Relaxed structures: GeSe

One point defect at a time was put into GeSe: Ge vacancy; Se vacancy. The perfect cell has 32 atoms. Its lattice was held, and the atoms relaxed.

A neutral Ge vacancy in GeSe (Pnma), 32-atom cell, relaxed in rev-vdW-DF2 (VASP):
31
Lattice="0 0 -8.7622 0 -7.7823 -4.3811 -11.0027 0 0" pbc="T T T"
Ge -4.161 -6.81 -11.442
Se -1.598 -6.81 -11.031
Se -9.489 -4.834 -10.916
Ge -7.041 -4.828 -10.522
Ge -1.317 -4.874 -9.306
Ge -1.332 -0.969 -9.231
Se -7.043 -6.81 -8.8
Se -3.88 -4.868 -8.806
Se -3.899 -0.974 -8.791
Se -7.034 -2.895 -8.698
Ge -9.556 -6.81 -8.331
Ge -9.593 -2.934 -8.252
Ge -4.106 -6.81 -7.086
Ge -4.12 -2.937 -7.073
Se -1.566 -6.81 -6.585
Se -9.376 -4.904 -6.583
Se -1.568 -2.933 -6.607
Se -9.489 -1.002 -6.535
Ge -7.041 -1.008 -6.141
Ge -6.86 -4.963 -5.937
Ge -1.317 -0.962 -4.925
Ge -1.332 -4.868 -4.85
Se -3.899 -4.863 -4.41
Se -3.88 -0.968 -4.424
Se -7.352 -6.81 -4.262
Se -7.034 -2.942 -4.317
Ge -9.593 -2.903 -3.871
Ge -4.12 -2.899 -2.692
Se -1.568 -2.904 -2.226
Se -9.376 -0.933 -2.202
Ge -6.86 -0.874 -1.556

A neutral Se vacancy in GeSe (Pnma), 32-atom cell, relaxed in rev-vdW-DF2 (VASP):
31
Lattice="0 0 -8.7622 0 -7.7823 -4.3811 -11.0027 0 0" pbc="T T T"
Ge -3.746 -6.81 -11.149
Se -9.452 -4.878 -10.94
Ge -6.889 -4.876 -10.484
Ge -1.473 -5.167 -9.548
Ge -1.37 -0.978 -9.221
Se -3.899 -4.854 -8.805
Se -7.101 -6.81 -8.745
Se -7.105 -2.927 -8.738
Se -3.867 -0.905 -8.643
Ge -9.638 -6.81 -8.288
Ge -9.655 -2.922 -8.284
Ge -4.179 -6.81 -7.081
Ge -4.091 -2.89 -7.02
Se -1.651 -6.81 -6.582
Se -9.43 -4.865 -6.551
Se -1.571 -2.866 -6.587
Se -9.452 -0.958 -6.559
Ge -6.886 -4.865 -6.071
Ge -6.889 -0.961 -6.103
Ge -1.473 -0.669 -5.167
Ge -1.37 -4.859 -4.84
Se -7.105 -2.909 -4.357
Se -3.899 -0.983 -4.424
Se -7.108 -6.81 -4.343
Se -3.867 -4.932 -4.262
Ge -9.651 -6.81 -3.915
Ge -9.655 -2.914 -3.903
Ge -4.091 -2.947 -2.639
Se -1.571 -2.971 -2.206
Se -9.43 -0.972 -2.169
Ge -6.886 -0.972 -1.689
